Relaxed structures: WMo4S4Se6

The amount of As in a sheet of WMo4S4Se6 was varied, by putting it in place of one S atom (site 4 of 4) in cells of 30 and 15 atoms. In each cell the atoms and the in-plane lattice relaxed.

A sheet of WMo4S4Se6, relaxed in r2SCAN:
15
Lattice="14.205 0.0001 0 -0.3748 3.2416 0 0 0 16.5028" pbc="T T F"
Se 3.751 0.434 6.506
Se 0.723 1.726 6.565
Se 6.411 2.384 6.551
Se 11.91 3.02 6.562
S 9.354 1.082 6.796
Mo 1.893 0.219 8.214
Mo 13.051 1.509 8.244
Mo 4.501 2.163 8.192
Mo 7.472 0.864 8.272
W 10.089 2.809 8.301
S 3.767 0.436 9.705
S 6.316 2.373 9.755
S 11.965 3.026 9.772
Se 0.761 1.73 9.896
Se 9.332 1.079 9.999

As substituting for S (site 4 of 4) in a sheet of WMo4S4Se6, 12.5% As, spin-polarized, relaxed in r2SCAN:
30
Lattice="14.252 0.0017 0 -0.7514 6.5037 0 0 0 16.5028" pbc="T T F"
Se 3.759 0.435 6.513
Se 6.418 2.39 6.55
Se 3.383 3.687 6.514
Se 6.042 5.642 6.55
As 9.376 1.085 6.58
Se 0.729 1.732 6.579
Se 11.958 3.033 6.581
Se 0.356 4.985 6.577
Se 11.582 6.282 6.581
S 9.015 4.339 6.834
Mo 1.905 0.219 8.224
Mo 4.507 2.168 8.199
Mo 1.525 3.473 8.223
Mo 4.131 5.422 8.199
Mo 7.494 0.867 8.265
Mo 13.101 1.516 8.256
W 10.131 2.811 8.317
Mo 7.094 4.116 8.269
Mo 12.736 4.77 8.261
W 9.753 6.08 8.317
S 3.78 0.438 9.712
S 6.332 2.387 9.746
S 3.401 3.689 9.709
S 5.958 5.626 9.747
S 12.02 3.037 9.781
S 11.643 6.293 9.781
Se 0.77 1.737 9.902
Se 0.402 4.99 9.908
Se 9.349 1.082 9.985
Se 8.979 4.334 9.999

As substituting for S (site 4 of 4) in a sheet of WMo4S4Se6, 12.5% As, spin-polarized, relaxed in PBEsol (doubtful):
30
Lattice="14.0191 -0.0008 0 -0.7403 6.392 0 0 0 16.5028" pbc="T T F"
Se 3.697 0.428 6.502
As 9.221 1.065 6.521
Se 6.317 2.347 6.537
Se 3.329 3.623 6.505
Se 5.947 5.549 6.54
Se 0.712 1.7 6.568
Se 11.76 2.974 6.571
Se 0.351 4.898 6.562
Se 11.39 6.174 6.569
S 8.868 4.262 6.823
Mo 1.872 0.215 8.224
Mo 4.436 2.129 8.199
Mo 1.5 3.413 8.223
Mo 4.063 5.331 8.2
Mo 7.376 0.856 8.265
Mo 12.881 1.485 8.262
W 9.966 2.735 8.32
Mo 6.978 4.043 8.27
Mo 12.53 4.686 8.26
W 9.592 6 8.319
S 3.717 0.43 9.724
S 3.348 3.625 9.721
S 6.228 2.343 9.765
S 11.823 2.987 9.797
S 5.86 5.532 9.762
S 11.454 6.177 9.8
Se 0.757 1.706 9.916
Se 0.397 4.903 9.92
Se 9.183 1.06 10.015
Se 8.831 4.259 10.001

As substituting for S (site 4 of 4) in a sheet of WMo4S4Se6, 25% As, spin-polarized, relaxed in r2SCAN:
15
Lattice="14.1555 -0.0109 0 -0.376 3.2521 0 0 0 16.5028" pbc="T T F"
Se 3.755 0.434 6.515
As 9.325 1.078 6.526
Se 0.716 1.731 6.565
Se 6.426 2.391 6.593
Se 11.839 3.017 6.59
Mo 1.888 0.218 8.214
Mo 4.488 2.167 8.211
Mo 7.506 0.868 8.316
Mo 13.005 1.504 8.254
W 9.976 2.801 8.326
S 3.75 0.434 9.717
S 6.291 2.375 9.782
S 11.906 3.024 9.773
Se 0.761 1.736 9.897
Se 9.294 1.075 10.051

As substituting for S (site 4 of 4) in a sheet of WMo4S4Se6, 25% As, spin-polarized, relaxed in PBEsol:
15
Lattice="13.9516 -0.0083 0 -0.3701 3.2005 0 0 0 16.5028" pbc="T T F"
Se 3.697 0.427 6.511
As 9.185 1.062 6.496
Se 0.704 1.703 6.562
Se 6.329 2.353 6.579
Se 11.672 2.971 6.581
Mo 1.86 0.215 8.22
Mo 4.424 2.133 8.214
Mo 7.39 0.855 8.309
Mo 12.815 1.482 8.259
W 9.845 2.76 8.33
S 3.697 0.427 9.729
S 6.208 2.34 9.782
S 11.74 2.979 9.791
Se 0.748 1.708 9.91
Se 9.161 1.059 10.056
